Relaxed structures: Ti2TaNbC4

In Ti2TaNbC4, every Ti atom was replaced by V or Hf. Each began in the structure of Ti2TaNbC4, and the atoms and the lattice relaxed within its symmetry.

Ti2TaNbC4 (P2/m), relaxed in r2SCAN (our DFT code):
{"group": "P2/m", "cell": {"a": 5.382, "b": 3.119, "c": 5.397, "beta": 109.47}, "sites": [["C", "2m", 0.2461, 0, 0.7501], ["C", "2n", 0.2452, 0.5, 0.2471], ["Nb", "1g", 0.5, 0, 0.5], ["Ta", "1e", 0.5, 0.5, 0], ["Ti", "1a", 0, 0, 0], ["Ti", "1f", 0, 0.5, 0.5]]}

Ti2TaNbC4 (P2/m), relaxed in PBEsol (our DFT code):
{"group": "P2/m", "cell": {"a": 5.343, "b": 3.098, "c": 5.36, "beta": 109.47}, "sites": [["C", "2m", 0.245, 0, 0.7494], ["C", "2n", 0.2443, 0.5, 0.2472], ["Nb", "1g", 0.5, 0, 0.5], ["Ta", "1e", 0.5, 0.5, 0], ["Ti", "1a", 0, 0, 0], ["Ti", "1f", 0, 0.5, 0.5]]}

Ti2TaNbC4 (P2/m), relaxed in optB86b-vdW (VASP):
{"group": "P2/m", "cell": {"a": 5.382, "b": 3.119, "c": 5.398, "beta": 109.46}, "sites": [["C", "2m", 0.2446, 0, 0.75], ["C", "2n", 0.2433, 0.5, 0.246], ["Nb", "1g", 0.5, 0, 0.5], ["Ta", "1e", 0.5, 0.5, 0], ["Ti", "1a", 0, 0, 0], ["Ti", "1f", 0, 0.5, 0.5]]}

Ti2TaNbC4 (P2/m), relaxed in r2SCAN+SOC (our DFT code):
{"group": "P2/m", "cell": {"a": 5.382, "b": 3.118, "c": 5.397, "beta": 109.48}, "sites": [["C", "2m", 0.2462, 0, 0.7502], ["C", "2n", 0.2453, 0.5, 0.247], ["Nb", "1g", 0.5, 0, 0.5], ["Ta", "1e", 0.5, 0.5, 0], ["Ti", "1a", 0, 0, 0], ["Ti", "1f", 0, 0.5, 0.5]]}

Ti2TaNbC4 (P2/m), relaxed in OFR2 (VASP):
{"group": "P2/m", "cell": {"a": 5.374, "b": 3.113, "c": 5.387, "beta": 109.46}, "sites": [["C", "2m", 0.2452, 0, 0.7494], ["C", "2n", 0.2445, 0.5, 0.2472], ["Nb", "1g", 0.5, 0, 0.5], ["Ta", "1e", 0.5, 0.5, 0], ["Ti", "1a", 0, 0, 0], ["Ti", "1f", 0, 0.5, 0.5]]}

Ti2TaNbC4 (P2/m), relaxed in HSE06 (our DFT code):
{"group": "P2/m", "cell": {"a": 5.358, "b": 3.1, "c": 5.372, "beta": 109.58}, "sites": [["C", "2m", 0.245, 0, 0.7491], ["C", "2n", 0.2444, 0.5, 0.2473], ["Nb", "1g", 0.5, 0, 0.5], ["Ta", "1e", 0.5, 0.5, 0], ["Ti", "1a", 0, 0, 0], ["Ti", "1f", 0, 0.5, 0.5]]}

Ti2TaNbC4 (P2/m), relaxed in vdW-DF2 (SIESTA):
{"group": "P2/m", "cell": {"a": 5.506, "b": 3.186, "c": 5.517, "beta": 109.49}, "sites": [["C", "2m", 0.2463, 0, 0.7507], ["C", "2n", 0.245, 0.5, 0.2464], ["Nb", "1g", 0.5, 0, 0.5], ["Ta", "1e", 0.5, 0.5, 0], ["Ti", "1a", 0, 0, 0], ["Ti", "1f", 0, 0.5, 0.5]]}

V2TaNbC4 (P2/m), relaxed in r2SCAN (our DFT code):
{"group": "P2/m", "cell": {"a": 5.259, "b": 3.069, "c": 5.314, "beta": 109.69}, "sites": [["C", "2m", 0.2373, 0, 0.7473], ["C", "2n", 0.2361, 0.5, 0.2439], ["Nb", "1g", 0.5, 0, 0.5], ["Ta", "1e", 0.5, 0.5, 0], ["V", "1a", 0, 0, 0], ["V", "1f", 0, 0.5, 0.5]]}

V2TaNbC4 (P2/m), relaxed in PBEsol (our DFT code):
{"group": "P2/m", "cell": {"a": 5.223, "b": 3.049, "c": 5.28, "beta": 109.69}, "sites": [["C", "2m", 0.2358, 0, 0.7464], ["C", "2n", 0.2348, 0.5, 0.2439], ["Nb", "1g", 0.5, 0, 0.5], ["Ta", "1e", 0.5, 0.5, 0], ["V", "1a", 0, 0, 0], ["V", "1f", 0, 0.5, 0.5]]}

V2TaNbC4 (P2/m), relaxed in r2SCAN+SOC (our DFT code):
{"group": "P2/m", "cell": {"a": 5.258, "b": 3.068, "c": 5.314, "beta": 109.68}, "sites": [["C", "2m", 0.2374, 0, 0.7475], ["C", "2n", 0.2362, 0.5, 0.2438], ["Nb", "1g", 0.5, 0, 0.5], ["Ta", "1e", 0.5, 0.5, 0], ["V", "1a", 0, 0, 0], ["V", "1f", 0, 0.5, 0.5]]}

V2TaNbC4 (P2/m), relaxed in OFR2 (VASP):
{"group": "P2/m", "cell": {"a": 5.254, "b": 3.065, "c": 5.306, "beta": 109.68}, "sites": [["C", "2m", 0.2363, 0, 0.7465], ["C", "2n", 0.2354, 0.5, 0.2441], ["Nb", "1g", 0.5, 0, 0.5], ["Ta", "1e", 0.5, 0.5, 0], ["V", "1a", 0, 0, 0], ["V", "1f", 0, 0.5, 0.5]]}

V2TaNbC4 (P2/m), relaxed in HSE06 (our DFT code):
{"group": "P2/m", "cell": {"a": 5.224, "b": 3.047, "c": 5.278, "beta": 109.66}, "sites": [["C", "2m", 0.2356, 0, 0.7462], ["C", "2n", 0.2347, 0.5, 0.2439], ["Nb", "1g", 0.5, 0, 0.5], ["Ta", "1e", 0.5, 0.5, 0], ["V", "1a", 0, 0, 0], ["V", "1f", 0, 0.5, 0.5]]}

Hf2TaNbC4 (P2/m), relaxed in r2SCAN (our DFT code):
{"group": "P2/m", "cell": {"a": 5.567, "b": 3.213, "c": 5.581, "beta": 109.42}, "sites": [["C", "2m", 0.2454, 0, 0.7412], ["C", "2n", 0.251, 0.5, 0.2579], ["Hf", "1a", 0, 0, 0], ["Hf", "1e", 0.5, 0.5, 0], ["Nb", "1g", 0.5, 0, 0.5], ["Ta", "1f", 0, 0.5, 0.5]]}

Hf2TaNbC4 (P2/m), relaxed in optB86b-vdW (VASP):
{"group": "P2/m", "cell": {"a": 5.565, "b": 3.213, "c": 5.581, "beta": 109.39}, "sites": [["C", "2m", 0.2454, 0, 0.7422], ["C", "2n", 0.2502, 0.5, 0.2565], ["Hf", "1a", 0, 0, 0], ["Hf", "1e", 0.5, 0.5, 0], ["Nb", "1g", 0.5, 0, 0.5], ["Ta", "1f", 0, 0.5, 0.5]]}

Hf2TaNbC4 (P2/m), relaxed in r2SCAN+SOC (our DFT code):
{"group": "P2/m", "cell": {"a": 5.564, "b": 3.211, "c": 5.578, "beta": 109.41}, "sites": [["C", "2m", 0.2455, 0, 0.7413], ["C", "2n", 0.2509, 0.5, 0.2577], ["Hf", "1a", 0, 0, 0], ["Hf", "1e", 0.5, 0.5, 0], ["Nb", "1g", 0.5, 0, 0.5], ["Ta", "1f", 0, 0.5, 0.5]]}

Hf2TaNbC4 (P2/m), relaxed in OFR2 (VASP):
{"group": "P2/m", "cell": {"a": 5.55, "b": 3.204, "c": 5.565, "beta": 109.4}, "sites": [["C", "2m", 0.2461, 0, 0.742], ["C", "2n", 0.2512, 0.5, 0.2573], ["Hf", "1a", 0, 0, 0], ["Hf", "1e", 0.5, 0.5, 0], ["Nb", "1g", 0.5, 0, 0.5], ["Ta", "1f", 0, 0.5, 0.5]]}

Hf2TaNbC4 (P2/m), relaxed in HSE06 (our DFT code):
{"group": "P2/m", "cell": {"a": 5.551, "b": 3.203, "c": 5.57, "beta": 109.35}, "sites": [["C", "2m", 0.2457, 0, 0.7403], ["C", "2n", 0.252, 0.5, 0.2591], ["Hf", "1a", 0, 0, 0], ["Hf", "1e", 0.5, 0.5, 0], ["Nb", "1g", 0.5, 0, 0.5], ["Ta", "1f", 0, 0.5, 0.5]]}

Hf2TaNbC4 (P2/m), relaxed in vdW-DF2 (SIESTA):
{"group": "P2/m", "cell": {"a": 5.681, "b": 3.279, "c": 5.696, "beta": 109.4}, "sites": [["C", "2m", 0.2453, 0, 0.7421], ["C", "2n", 0.2501, 0.5, 0.2566], ["Hf", "1a", 0, 0, 0], ["Hf", "1e", 0.5, 0.5, 0], ["Nb", "1g", 0.5, 0, 0.5], ["Ta", "1f", 0, 0.5, 0.5]]}

Hf2TaNbC4 (P2/m), held on the lattice of Ti2TaNbC4, relaxed in r2SCAN (our DFT code):
{"group": "P2/m", "cell": {"a": 5.382, "b": 3.119, "c": 5.397, "beta": 109.47}, "sites": [["C", "2m", 0.2579, 0, 0.7538], ["C", "2n", 0.2572, 0.5, 0.2513], ["Hf", "1a", 0, 0, 0], ["Hf", "1f", 0, 0.5, 0.5], ["Nb", "1g", 0.5, 0, 0.5], ["Ta", "1e", 0.5, 0.5, 0]]}

Hf2TaNbC4 (P2/m), held on the lattice of Ti2TaNbC4, relaxed in PBEsol (our DFT code):
{"group": "P2/m", "cell": {"a": 5.343, "b": 3.098, "c": 5.36, "beta": 109.47}, "sites": [["C", "2m", 0.2578, 0, 0.7534], ["C", "2n", 0.2573, 0.5, 0.2516], ["Hf", "1a", 0, 0, 0], ["Hf", "1f", 0, 0.5, 0.5], ["Nb", "1g", 0.5, 0, 0.5], ["Ta", "1e", 0.5, 0.5, 0]]}

Hf2TaNbC4 (P2/m), held on the lattice of Ti2TaNbC4, relaxed in r2SCAN+SOC (our DFT code):
{"group": "P2/m", "cell": {"a": 5.382, "b": 3.118, "c": 5.397, "beta": 109.48}, "sites": [["C", "2m", 0.2578, 0, 0.7538], ["C", "2n", 0.2571, 0.5, 0.2511], ["Hf", "1a", 0, 0, 0], ["Hf", "1f", 0, 0.5, 0.5], ["Nb", "1g", 0.5, 0, 0.5], ["Ta", "1e", 0.5, 0.5, 0]]}

Hf2TaNbC4 (P2/m), held on the lattice of Ti2TaNbC4, relaxed in OFR2 (VASP):
{"group": "P2/m", "cell": {"a": 5.374, "b": 3.113, "c": 5.387, "beta": 109.46}, "sites": [["C", "2m", 0.2573, 0, 0.7532], ["C", "2n", 0.2569, 0.5, 0.2515], ["Hf", "1a", 0, 0, 0], ["Hf", "1f", 0, 0.5, 0.5], ["Nb", "1g", 0.5, 0, 0.5], ["Ta", "1e", 0.5, 0.5, 0]]}

Hf2TaNbC4 (P2/m), held on the lattice of Ti2TaNbC4, relaxed in HSE06 (our DFT code):
{"group": "P2/m", "cell": {"a": 5.358, "b": 3.1, "c": 5.372, "beta": 109.59}, "sites": [["C", "2m", 0.2586, 0, 0.7535], ["C", "2n", 0.2583, 0.5, 0.2522], ["Hf", "1a", 0, 0, 0], ["Hf", "1f", 0, 0.5, 0.5], ["Nb", "1g", 0.5, 0, 0.5], ["Ta", "1e", 0.5, 0.5, 0]]}
